Relaxed structures: SnSi3Ge4

In SnSi3Ge4, one Ge atom in 16 (site 6 of 8) was replaced by C or P. All runs used one cell of 32 atoms, in which the atoms and the lattice relaxed.

SnSi3Ge4 (Pm), relaxed in LDA (CP2K):
{"group": "Pm", "cell": {"a": 6.884, "b": 3.968, "c": 13.146, "beta": 100.04}, "sites": [["Ge", "1a", 0.1722, 0, 0.5669], ["Ge", "1a", 0.454, 0, 0.308], ["Ge", "1a", 0.6892, 0, 0.0607], ["Ge", "1a", 0.936, 0, 0.8133], ["Ge", "1b", 0.1824, 0.5, 0.0477], ["Ge", "1b", 0.4383, 0.5, 0.8111], ["Ge", "1b", 0.7075, 0.5, 0.5744], ["Ge", "1b", 0.9222, 0.5, 0.3175], ["Si", "1a", 0.2475, 0, 0.7523], ["Si", "1a", 0.753, 0, 0.248], ["Si", "1a", 0.9968, 0, 0.995], ["Si", "1b", 0.5021, 0.5, 0.9971], ["Si", "1b", 0.7542, 0.5, 0.755], ["Si", "1b", 0.997, 0.5, 0.5038], ["Sn", "1a", 0.5033, 0, 0.5042], ["Sn", "1b", 0.2444, 0.5, 0.245]]}

C substituting for Ge (site 6 of 8) in SnSi3Ge4 (Pm), 1 in 16, relaxed in r2SCAN (our DFT code):
32
Lattice="0 7.9157 0 -6.9249 -3.9579 0.0048 4.6074 0 12.9188" pbc="T T T"
Si -3.407 1.979 0.088
Ge -5.755 -1.979 0.627
Ge -5.777 1.979 0.676
Ge -2.244 -0.058 0.879
Ge -2.244 4.016 0.879
Sn 1.093 1.979 3.193
Sn 0.924 5.937 3.278
Si -2.161 -0.269 3.352
Si -2.161 4.227 3.352
Ge -4.449 -0.005 3.977
Ge -4.449 3.963 3.977
Ge -1.311 1.979 4.107
C -1.32 5.937 4.114
Si -1.238 5.937 6.119
Sn 2.276 0.006 6.513
Si -1.192 1.979 6.495
Sn 2.276 3.951 6.513
Ge -0.186 -0.06 7.23
Ge -0.186 4.018 7.23
Ge -3.288 -1.979 7.349
Ge -3.343 1.979 7.429
Si -3.428 -1.979 9.718
Si -0.052 -0.025 9.674
Si -0.052 3.983 9.674
Si 3.465 5.937 9.756
Ge -2.325 0 10.51
Ge 1.158 1.979 10.469
Ge -2.325 3.958 10.51
Ge 1.151 5.937 10.472
Si -2.315 0.001 12.868
Si -2.315 3.957 12.868
Si 1.177 5.937 12.887

C substituting for Ge (site 6 of 8) in SnSi3Ge4 (Pm), 1 in 16, relaxed in PBEsol (our DFT code):
32
Lattice="0 7.9127 0 -6.9084 -3.9564 0.0099 4.5869 0 12.8785" pbc="T T T"
Si -3.388 1.978 0.1
Ge -5.735 -1.978 0.635
Ge -5.757 1.978 0.677
Ge -2.232 -0.06 0.885
Ge -2.232 4.016 0.885
Sn 1.067 1.978 3.194
Si -2.144 -0.286 3.347
Si -2.144 4.242 3.347
Sn 0.914 5.935 3.272
Ge -4.435 -0.008 3.958
Ge -4.435 3.964 3.958
Ge -1.345 1.978 4.089
C -1.316 5.935 4.1
Si -1.243 5.935 6.087
Sn 2.262 0.003 6.489
Si -1.19 1.978 6.472
Sn 2.262 3.953 6.489
Ge -0.2 -0.067 7.204
Ge -0.2 4.023 7.204
Ge -3.286 -1.978 7.327
Ge -3.338 1.978 7.412
Si -0.06 -0.025 9.645
Si -0.06 3.981 9.645
Si -3.429 -1.978 9.695
Si 3.444 5.935 9.733
Ge 1.145 1.978 10.442
Ge 1.135 5.935 10.443
Ge -2.327 0 10.481
Ge -2.327 3.956 10.481
Si -2.315 0 12.838
Si -2.315 3.957 12.838
Si 1.171 5.935 12.855

C substituting for Ge (site 6 of 8) in SnSi3Ge4 (Pm), 1 in 16, relaxed in LDA (CP2K):
32
Lattice="0 7.817 0 -6.8274 -3.9085 0.0055 4.5412 0 12.7393" pbc="T T T"
Si -3.357 1.954 0.098
Ge -5.674 -1.954 0.634
Ge -5.697 1.954 0.677
Ge -2.212 -0.059 0.871
Ge -2.212 3.968 0.871
Sn 1.074 1.954 3.155
Sn 0.916 5.863 3.233
Si -2.128 -0.272 3.306
Si -2.128 4.181 3.306
Ge -4.397 -0.009 3.925
Ge -4.397 3.917 3.925
Ge -1.296 1.954 4.041
C -1.298 5.863 4.052
Si -1.22 5.863 6.026
Sn 2.246 0.004 6.42
Si -1.167 1.954 6.399
Sn 2.246 3.905 6.42
Ge -0.177 -0.063 7.124
Ge -0.177 3.971 7.124
Ge -3.253 -1.954 7.237
Ge -3.3 1.954 7.315
Si -0.052 -0.025 9.539
Si -0.052 3.933 9.539
Si -3.382 -1.954 9.582
Si 3.412 5.863 9.618
Ge 1.14 1.954 10.328
Ge 1.131 5.863 10.328
Ge -2.294 0 10.364
Ge -2.294 3.908 10.364
Si -2.283 0 12.695
Si -2.283 3.908 12.695
Si 1.159 5.863 12.712

P substituting for Ge (site 6 of 8) in SnSi3Ge4 (Pm), 1 in 16, relaxed in r2SCAN (our DFT code):
32
Lattice="0 8.1003 0 -6.9423 -4.0501 0.01 4.6093 0 13.0457" pbc="T T T"
Ge -5.789 -2.025 0.607
Ge -5.808 2.025 0.594
Ge -2.295 -0.014 0.805
Ge -2.295 4.064 0.805
Sn -5.798 2.025 3.197
Sn 1.12 2.025 3.184
Si -2.255 -0.006 3.269
Si -2.255 4.056 3.269
Ge -4.491 -0.022 4.04
Ge -4.491 4.072 4.04
P -1.312 6.075 4.129
Ge -1.287 2.025 4.165
Si -1.205 -2.025 6.52
Sn 2.313 -0.007 6.599
Si -1.203 2.025 6.587
Sn 2.313 4.057 6.599
Ge -0.154 -0.003 7.378
Ge -0.154 4.053 7.378
Ge -3.366 -2.025 7.492
Ge -3.365 2.025 7.525
Si -0.044 -0.008 9.816
Si -0.044 4.058 9.816
Si -3.455 -2.025 9.863
Si 3.478 6.075 9.87
Ge -2.346 -0.001 10.613
Ge 1.142 2.025 10.572
Ge -2.346 4.051 10.613
Ge 1.145 6.075 10.581
Si -2.344 -0.007 12.987
Si 1.167 2.025 13.041
Si -2.344 4.057 12.987
Si 1.161 6.075 13.016

P substituting for Ge (site 6 of 8) in SnSi3Ge4 (Pm), 1 in 16, relaxed in PBEsol (our DFT code):
32
Lattice="0 8.0903 0 -6.9321 -4.0451 0.0115 4.5997 0 13.0159" pbc="T T T"
Ge -5.779 -2.023 0.602
Ge -5.799 2.023 0.589
Ge -2.291 -0.015 0.802
Ge -2.291 4.061 0.802
Sn -5.79 2.023 3.19
Sn 1.11 2.023 3.175
Si -2.247 -0.011 3.259
Si -2.247 4.056 3.259
Ge -4.483 -0.026 4.032
Ge -4.483 4.071 4.032
P -1.308 6.068 4.117
Ge -1.292 2.023 4.159
Si -1.206 -2.023 6.497
Sn 2.307 -0.008 6.587
Si -1.201 2.023 6.575
Sn 2.307 4.053 6.587
Ge -0.16 -0.006 7.361
Ge -0.16 4.051 7.361
Ge -3.362 -2.023 7.477
Ge -3.36 2.023 7.513
Si -3.453 -2.023 9.846
Si -0.045 -0.01 9.796
Si -0.045 4.055 9.796
Si 3.471 6.068 9.855
Ge 1.136 2.023 10.548
Ge -2.344 -0.001 10.589
Ge -2.344 4.047 10.589
Ge 1.141 6.068 10.557
Si -2.343 -4.038 12.961
Si -2.343 -0.008 12.961
Si 1.165 2.023 13.015
Si 1.159 6.068 12.987

P substituting for Ge (site 6 of 8) in SnSi3Ge4 (Pm), 1 in 16, relaxed in LDA (CP2K):
32
Lattice="0 7.9857 0 -6.8393 -3.9928 0.0126 4.5358 0 12.8689" pbc="T T T"
Ge -5.7 -1.996 0.615
Ge -5.722 1.996 0.605
Ge -2.261 -0.013 0.796
Ge -2.261 4.006 0.796
Sn 1.106 1.996 3.143
Si -2.228 0.001 3.223
Sn -5.712 1.996 3.161
Si -2.228 3.992 3.223
Ge -4.438 -0.022 3.993
Ge -4.438 4.015 3.993
Ge -1.258 1.996 4.107
P -1.293 5.989 4.07
Si -1.188 -1.996 6.429
Sn 2.279 -0.008 6.507
Si -1.182 1.996 6.496
Sn 2.279 4.001 6.507
Ge -0.146 -0.005 7.275
Ge -0.146 3.998 7.275
Ge -3.328 -1.996 7.382
Ge -3.324 1.996 7.415
Si -3.411 -1.996 9.728
Si -0.046 -0.01 9.683
Si -0.046 4.003 9.683
Si 3.422 5.989 9.733
Ge 1.117 1.996 10.432
Ge 1.124 5.989 10.44
Ge -2.316 -0.001 10.472
Ge -2.316 3.994 10.472
Si -2.311 -0.008 12.818
Si -2.311 4 12.818
Si 1.141 5.989 12.842
Si 1.144 1.996 12.868
